Relaxed structures: Ge6SSe2Te3

Biaxial strain was applied to Ge6SSe2Te3 in the (001) plane. Positive strain is tensile. Indices refer to the conventional cell of the ordered crystal (C2). The atoms and the rest of the lattice relaxed, so that the only stress is the imposed one.

Ge6SSe2Te3 (C2), -1% biaxial strain in the (001) plane, relaxed in PBE (GPAW):
{"group": "C2", "cell": {"a": 7.018, "b": 12.818, "c": 7.139, "beta": 110.24}, "sites": [["Ge", "4c", 0.2354, 0.8999, 0.2273], ["Ge", "4c", 0.241, 0.747, 0.7558], ["Ge", "4c", 0.2476, 0.0637, 0.7435], ["S", "2a", 0, 0.7732, 0], ["Se", "2a", 0, 0.4272, 0], ["Se", "2b", 0, 0.9305, 0.5], ["Te", "2a", 0, 0.0978, 0], ["Te", "2b", 0, 0.256, 0.5], ["Te", "2b", 0, 0.5943, 0.5]]}

Ge6SSe2Te3 (C2), -0.5% biaxial strain in the (001) plane, relaxed in PBE (GPAW):
{"group": "C2", "cell": {"a": 7.053, "b": 12.883, "c": 7.12, "beta": 110.38}, "sites": [["Ge", "4c", 0.2354, 0.8998, 0.2273], ["Ge", "4c", 0.2416, 0.7465, 0.7557], ["Ge", "4c", 0.2476, 0.0632, 0.7436], ["S", "2a", 0, 0.774, 0], ["Se", "2a", 0, 0.4274, 0], ["Se", "2b", 0, 0.9307, 0.5], ["Te", "2a", 0, 0.0979, 0], ["Te", "2b", 0, 0.2562, 0.5], ["Te", "2b", 0, 0.5948, 0.5]]}

Ge6SSe2Te3 (C2), +0.5% biaxial strain in the (001) plane, relaxed in PBE (GPAW):
{"group": "C2", "cell": {"a": 7.124, "b": 13.012, "c": 7.084, "beta": 110.67}, "sites": [["Ge", "4c", 0.2352, 0.8995, 0.2274], ["Ge", "4c", 0.2427, 0.7456, 0.7554], ["Ge", "4c", 0.2478, 0.0622, 0.7439], ["S", "2a", 0, 0.7756, 0], ["Se", "2a", 0, 0.428, 0], ["Se", "2b", 0, 0.9312, 0.5], ["Te", "2a", 0, 0.098, 0], ["Te", "2b", 0, 0.2568, 0.5], ["Te", "2b", 0, 0.5958, 0.5]]}

Ge6SSe2Te3 (C2), +1% biaxial strain in the (001) plane, relaxed in PBE (GPAW):
{"group": "C2", "cell": {"a": 7.16, "b": 13.077, "c": 7.066, "beta": 110.82}, "sites": [["Ge", "4c", 0.2351, 0.8993, 0.2275], ["Ge", "4c", 0.2434, 0.7451, 0.7552], ["Ge", "4c", 0.2478, 0.0618, 0.7441], ["S", "2a", 0, 0.7763, 0], ["Se", "2a", 0, 0.4284, 0], ["Se", "2b", 0, 0.9314, 0.5], ["Te", "2a", 0, 0.0981, 0], ["Te", "2b", 0, 0.2571, 0.5], ["Te", "2b", 0, 0.5962, 0.5]]}

Ge6SSe2Te3 (C2), +1% biaxial strain in the (001) plane, other dimensions held, relaxed in PBE (GPAW):
{"group": "C2", "cell": {"a": 7.16, "b": 13.077, "c": 7.111, "beta": 110.71}, "sites": [["Ge", "4c", 0.235, 0.8992, 0.2266], ["Ge", "4c", 0.2436, 0.7449, 0.7546], ["Ge", "4c", 0.2475, 0.0616, 0.7435], ["S", "2a", 0, 0.7766, 0], ["Se", "2a", 0, 0.4286, 0], ["Se", "2b", 0, 0.9314, 0.5], ["Te", "2a", 0, 0.0982, 0], ["Te", "2b", 0, 0.2573, 0.5], ["Te", "2b", 0, 0.5964, 0.5]]}
